Relaxed structures: K2LiAlP2

In K2LiAlP2, a fraction x of the Al atoms was replaced by Ga. Every composition used one cell of 12 atoms with 2 of these sites, and the atoms and the lattice relaxed.

K2LiAlP2 (Ibam), relaxed in PBEsol (VASP):
{"group": "Ibam", "cell": {"a": 6.092, "b": 14.665, "c": 6.057}, "sites": [["Al", "4b", 0, 0.5, 0.25], ["K", "8j", 0.2275, 0.1738, 0.5], ["Li", "4a", 0, 0, 0.25], ["P", "8j", 0.2227, 0.4104, 0.5]]}

K2LiAlP2 (Ibam), relaxed in LDA (GPAW):
{"group": "Ibam", "cell": {"a": 6.008, "b": 14.372, "c": 5.982}, "sites": [["Al", "4b", 0, 0.5, 0.25], ["K", "8j", 0.227, 0.1748, 0.5], ["Li", "4a", 0, 0, 0.25], ["P", "8j", 0.224, 0.4087, 0.5]]}

K2LiAlP2 (Ibam), relaxed in r2SCAN-L (VASP):
{"group": "Ibam", "cell": {"a": 6.095, "b": 14.665, "c": 6.057}, "sites": [["Al", "4b", 0, 0.5, 0.25], ["K", "8j", 0.2267, 0.1743, 0.5], ["Li", "4a", 0, 0, 0.25], ["P", "8j", 0.2217, 0.4111, 0.5]]}

K2LiAlP2 (Ibam), relaxed in WC (SIESTA):
{"group": "Ibam", "cell": {"a": 6.121, "b": 14.654, "c": 6.085}, "sites": [["Al", "4b", 0, 0.5, 0.25], ["K", "8j", 0.2275, 0.1737, 0], ["Li", "4a", 0, 0, 0.25], ["P", "8j", 0.2228, 0.4094, 0]]}

K4Li2AlGaP4 (I222), relaxed in LDA (GPAW):
{"group": "I222", "cell": {"a": 5.998, "b": 6.011, "c": 14.38}, "sites": [["Al", "2b", 0, 0.5, 0.5], ["Ga", "2c", 0, 0, 0.5], ["K", "8k", 0.2303, 0.2542, 0.8262], ["Li", "2a", 0, 0, 0], ["Li", "2d", 0, 0.5, 0], ["P", "8k", 0.2255, 0.2528, 0.592]]}

K4Li2AlGaP4 (I222), relaxed in r2SCAN (VASP):
{"group": "I222", "cell": {"a": 6.12, "b": 6.13, "c": 14.724}, "sites": [["Al", "2d", 0, 0.5, 0], ["Ga", "2c", 0, 0, 0.5], ["K", "8k", 0.2462, 0.2708, 0.6733], ["Li", "2a", 0, 0, 0], ["Li", "2b", 0, 0.5, 0.5], ["P", "8k", 0.2478, 0.2785, 0.9111]]}

K4Li2AlGaP4 (I222), relaxed in r2SCAN-L (VASP):
{"group": "I222", "cell": {"a": 6.092, "b": 6.099, "c": 14.676}, "sites": [["Al", "2b", 0, 0.5, 0.5], ["Ga", "2c", 0, 0, 0.5], ["K", "8k", 0.2296, 0.2541, 0.8267], ["Li", "2a", 0, 0, 0], ["Li", "2d", 0, 0.5, 0], ["P", "8k", 0.2229, 0.2528, 0.5894]]}

K4Li2AlGaP4 (I222), relaxed in WC (SIESTA):
{"group": "I222", "cell": {"a": 6.106, "b": 6.109, "c": 14.683}, "sites": [["Al", "2b", 0, 0.5, 0.5], ["Ga", "2c", 0, 0, 0.5], ["K", "8k", 0.2306, 0.2539, 0.8273], ["Li", "2a", 0, 0, 0], ["Li", "2d", 0, 0.5, 0], ["P", "8k", 0.2238, 0.2521, 0.5911]]}

K2LiGaP2 (Ibam), relaxed in r2SCAN (VASP):
{"group": "Ibam", "cell": {"a": 6.122, "b": 14.701, "c": 6.167}, "sites": [["Ga", "4b", 0, 0.5, 0.25], ["K", "8j", 0.2317, 0.1722, 0.5], ["Li", "4a", 0, 0, 0.25], ["P", "8j", 0.2222, 0.4107, 0.5]]}
